Cubic SrCo2 from first principles

SrCo2 was modelled from SrRh2 (Fd-3m) by replacing Rh by Co.

The geometry is from PBEsol (VASP, 450 eV cutoff) under symmetry constraints. Values from the machine-learned potential PET-OMat-S, r2SCAN (VASP) and LDA (Quantum ESPRESSO) follow a separate relaxation.

Computing times, on virtual CPUs of a shared Intel Xeon server
Method | k-points | One run
PBEsol (VASP) | 8×8×8 | not given
LDA (Quantum ESPRESSO) | 8×8×8 | 1.7 min on 4 CPUs
r2SCAN (VASP) | 8×8×8 | not given
PET-OMat-S | n/a | under 1 s on 1 CPU
One run is the wall time to compute the 6-atom cell from scratch, at fixed geometry with those k-points, plus any analysis of its bands, orbitals and charges, which differs between methods.

A machine-learned potential finds that this structure, once disturbed, distorts and gains at least 84 meV per atom. The density of states is a broadened average over interpolated bands, and can be 20% or more from the value at the Fermi level itself. Bulk SrCo2 was computed with parallel spins. At its relaxed geometry under PBEsol, the lower of two antiparallel starts ends about 55 meV per magnetic atom higher, and no other order was tried.

The crystal is cubic (Fd-3m). Its primitive cell in POSCAR format:
SrCo2
1.0
0 3.6613 3.6613
3.6613 0 3.6613
3.6613 3.6613 0
Sr Co
2 4
Direct
0.75 0.75 0.75
0.5 0.5 0.5
0.125 0.625 0.125
0.125 0.125 0.625
0.625 0.125 0.125
0.125 0.125 0.125

Property | PBEsol | PET-OMat-S | r2SCAN | LDA
Formation energy (eV/atom) | 0.393 | 0.383 | n/a | 0.370
Spin moment per atom (μB) | 0.81 | n/a | 0.92 | 0.73
Volume per atom (Å³) | 16.36 | 17.31 | 17.41 | 15.41
Bulk modulus (GPa) | 81 | 68 | n/a | n/a
Density of states at E_F (states/eV per atom) | 1.54 | n/a | 1.01 | 1.61
Shear modulus (GPa) | 16 | 16 | n/a | n/a

It has no band gap in PBEsol, and the states at the Fermi level are mainly Co d.

At 0 K, PBEsol finds no imaginary vibration at the zone centre, though local-orbital LDA in the program SIESTA finds it unstable, with imaginary vibration at the zone centre (down to 66i cm⁻¹). In PBEsol it is unstable against its elements.